Relaxed structures: TiTa2NbN4

Hydrostatic pressure was applied to TiTa2NbN4. The atoms and the lattice relaxed at each pressure.

TiTa2NbN4 (P2/m), unstable to distortion according to a learned potential, relaxed in r2SCAN (VASP):
{"group": "P2/m", "cell": {"a": 5.333, "b": 3.083, "c": 5.379, "beta": 109.29}, "sites": [["N", "2m", 0.2529, 0, 0.26], ["N", "2n", 0.2469, 0.5, 0.7403], ["Nb", "1b", 0, 0.5, 0], ["Ta", "1d", 0.5, 0, 0], ["Ta", "1h", 0.5, 0.5, 0.5], ["Ti", "1c", 0, 0, 0.5]]}

TiTa2NbN4 (P2/m), unstable to distortion according to a learned potential, relaxed in PBE (CP2K):
{"group": "P2/m", "cell": {"a": 5.34, "b": 3.093, "c": 5.383, "beta": 109.37}, "sites": [["N", "2m", 0.2569, 0, 0.261], ["N", "2n", 0.2514, 0.5, 0.7421], ["Nb", "1b", 0, 0.5, 0], ["Ta", "1d", 0.5, 0, 0], ["Ta", "1h", 0.5, 0.5, 0.5], ["Ti", "1c", 0, 0, 0.5]]}

TiTa2NbN4 (P2/m), at 1.5 GPa, relaxed in r2SCAN (VASP):
{"group": "P2/m", "cell": {"a": 5.323, "b": 3.08, "c": 5.37, "beta": 109.31}, "sites": [["N", "2m", 0.2527, 0, 0.2599], ["N", "2n", 0.2467, 0.5, 0.7402], ["Nb", "1b", 0, 0.5, 0], ["Ta", "1d", 0.5, 0, 0], ["Ta", "1h", 0.5, 0.5, 0.5], ["Ti", "1c", 0, 0, 0.5]]}

TiTa2NbN4 (P2/m), at 1.5 GPa, relaxed in PBEsol (VASP):
{"group": "P2/m", "cell": {"a": 5.294, "b": 3.062, "c": 5.326, "beta": 109.36}, "sites": [["N", "2m", 0.2506, 0, 0.2578], ["N", "2n", 0.2456, 0.5, 0.7412], ["Nb", "1b", 0, 0.5, 0], ["Ta", "1d", 0.5, 0, 0], ["Ta", "1h", 0.5, 0.5, 0.5], ["Ti", "1c", 0, 0, 0.5]]}

TiTa2NbN4 (P2/m), at 1.5 GPa, relaxed in PBE (CP2K):
{"group": "P2/m", "cell": {"a": 5.331, "b": 3.088, "c": 5.374, "beta": 109.38}, "sites": [["N", "2m", 0.2567, 0, 0.261], ["N", "2n", 0.2511, 0.5, 0.742], ["Nb", "1b", 0, 0.5, 0], ["Ta", "1d", 0.5, 0, 0], ["Ta", "1h", 0.5, 0.5, 0.5], ["Ti", "1c", 0, 0, 0.5]]}

TiTa2NbN4 (P2/m), at 3 GPa, relaxed in r2SCAN (VASP):
{"group": "P2/m", "cell": {"a": 5.316, "b": 3.075, "c": 5.362, "beta": 109.31}, "sites": [["N", "2m", 0.2524, 0, 0.2598], ["N", "2n", 0.2465, 0.5, 0.7401], ["Nb", "1b", 0, 0.5, 0], ["Ta", "1d", 0.5, 0, 0], ["Ta", "1h", 0.5, 0.5, 0.5], ["Ti", "1c", 0, 0, 0.5]]}

TiTa2NbN4 (P2/m), at 3 GPa, relaxed in PBEsol (VASP):
{"group": "P2/m", "cell": {"a": 5.287, "b": 3.058, "c": 5.318, "beta": 109.36}, "sites": [["N", "2m", 0.2504, 0, 0.2578], ["N", "2n", 0.2454, 0.5, 0.7411], ["Nb", "1b", 0, 0.5, 0], ["Ta", "1d", 0.5, 0, 0], ["Ta", "1h", 0.5, 0.5, 0.5], ["Ti", "1c", 0, 0, 0.5]]}

TiTa2NbN4 (P2/m), at 3 GPa, relaxed in PBE (CP2K):
{"group": "P2/m", "cell": {"a": 5.322, "b": 3.083, "c": 5.365, "beta": 109.38}, "sites": [["N", "2m", 0.2565, 0, 0.2609], ["N", "2n", 0.2509, 0.5, 0.7419], ["Nb", "1b", 0, 0.5, 0], ["Ta", "1d", 0.5, 0, 0], ["Ta", "1h", 0.5, 0.5, 0.5], ["Ti", "1c", 0, 0, 0.5]]}

TiTa2NbN4 (P2/m), at 6 GPa, relaxed in r2SCAN (VASP):
{"group": "P2/m", "cell": {"a": 5.3, "b": 3.066, "c": 5.346, "beta": 109.31}, "sites": [["N", "2m", 0.2521, 0, 0.2597], ["N", "2n", 0.246, 0.5, 0.7399], ["Nb", "1b", 0, 0.5, 0], ["Ta", "1d", 0.5, 0, 0], ["Ta", "1h", 0.5, 0.5, 0.5], ["Ti", "1c", 0, 0, 0.5]]}

TiTa2NbN4 (P2/m), at 6 GPa, relaxed in PBEsol (VASP):
{"group": "P2/m", "cell": {"a": 5.272, "b": 3.049, "c": 5.303, "beta": 109.35}, "sites": [["N", "2m", 0.2501, 0, 0.2578], ["N", "2n", 0.245, 0.5, 0.7409], ["Nb", "1b", 0, 0.5, 0], ["Ta", "1d", 0.5, 0, 0], ["Ta", "1h", 0.5, 0.5, 0.5], ["Ti", "1c", 0, 0, 0.5]]}

TiTa2NbN4 (P2/m), at 6 GPa, relaxed in PBE (CP2K):
{"group": "P2/m", "cell": {"a": 5.306, "b": 3.073, "c": 5.349, "beta": 109.38}, "sites": [["N", "2m", 0.2561, 0, 0.2609], ["N", "2n", 0.2505, 0.5, 0.7417], ["Nb", "1b", 0, 0.5, 0], ["Ta", "1d", 0.5, 0, 0], ["Ta", "1h", 0.5, 0.5, 0.5], ["Ti", "1c", 0, 0, 0.5]]}
